Relaxed structures: TbIrSi3

Films of TbIrSi3 with (100) faces were cut to different thicknesses. Each has the bulk's composition, and bare surfaces. The in-plane lattice was held at the bulk's, and all atoms relaxed.

TbIrSi3 (I4mm), spin-polarized, relaxed in PBEsol:
{"group": "I4mm", "cell": {"a": 4.148, "c": 9.751}, "sites": [["Ir", "2a", 0, 0, 0.6541], ["Si", "2a", 0, 0, 0.4166], ["Si", "4b", 0, 0.5, 0.2666], ["Tb", "2a", 0, 0, 0.9993]]}

The (100) surface of TbIrSi3 (I4mm), 8.3 Å film, spin-polarized, relaxed in PBEsol:
20
Lattice="9.7514 0 0 0 4.1478 0 0 0 19.2218" pbc="T T F"
Si 7.508 0 6.415
Si 8.911 2.074 6.437
Si 2.594 0 6.457
Ir 1.505 2.074 6.58
Tb 4.867 2.074 6.757
Si 7.503 2.074 8.527
Si 4.053 0 8.629
Ir 6.385 0 8.554
Tb 9.749 0 8.554
Si 2.569 2.074 8.597
Si 7.445 0 10.625
Si 8.929 2.074 10.593
Si 2.628 0 10.695
Ir 1.51 2.074 10.668
Tb 4.873 2.074 10.667
Tb 9.743 0 12.465
Ir 6.381 0 12.642
Si 4.036 0 12.785
Si 2.632 2.074 12.806
Si 7.47 2.074 12.765
